Cs3RbI4 (Im-3m)

Cs3RbI4 was built from CsCl (Pm-3m) by replacing 25% of the Cs by Rb in an ordered pattern, then replacing Cl by I.

Method
We optimised the atoms and lattice with plane-wave PBEsol in VASP, keeping the symmetry. We then ran the hybrid HSE06@PBE (GPAW) on the result. For comparison we relaxed it with the machine-learned potential PET-MAD-S 1.6 and SCAN (VASP).

Computing times, on virtual CPUs of a shared Intel Xeon server
Method | k-points | One run
PBEsol (VASP) | 4×4×4 | not given
SCAN (VASP) | 4×4×4 | not given
HSE06@PBE (GPAW) | 3×3×3 | 98 s on 4 CPUs
PET-MAD-S 1.6 | n/a | under 1 s on 1 CPU
One run is the wall time to compute the 8-atom cell from scratch, at fixed geometry with those k-points, plus any analysis of its bands, orbitals and charges, which differs between methods.

Spin-orbit coupling is left out of the properties listed below, though the crystal holds I. The formation energy's elemental references include the I2 molecule.

Structure
The crystal is cubic (Im-3m). Its primitive cell in extended XYZ format, in Å:
8
Lattice="4.4793 4.4793 4.4793 -4.4793 4.4793 -4.4793 -4.4793 -4.4793 4.4793" pbc="T T T"
I 2.24 2.24 2.24
I -2.24 2.24 2.24
I -2.24 -2.24 2.24
I -2.24 2.24 -2.24
Rb 0 0 0
Cs -4.479 0 0
Cs 0 0 4.479
Cs 0 4.479 0

Cs has 8 I at 3.88 Å; Rb has 8 I at 3.88 Å.

Properties
Band gap (eV): PBEsol gives 3.50, HSE06@PBE gives 4.52, SCAN gives 4.14
Formation energy (eV/atom): PBEsol gives −1.679, PET-MAD-S 1.6 gives −1.888, SCAN gives −1.857
Volume per atom (Å³): PBEsol gives 44.94, PET-MAD-S 1.6 gives 47.48, SCAN gives 47.31
Mean static permittivity: PBEsol gives 8.4
Bulk modulus (GPa): PBEsol gives 13, PET-MAD-S 1.6 gives 12
Harmonic-mean electron mass (m_e): PBEsol gives 0.331
Harmonic-mean hole mass (m_e): PBEsol gives 1.02

In PBEsol the gap is direct; the valence edge is mainly I p.

Stability
At 0 K, PBEsol finds no imaginary vibration at the zone centre.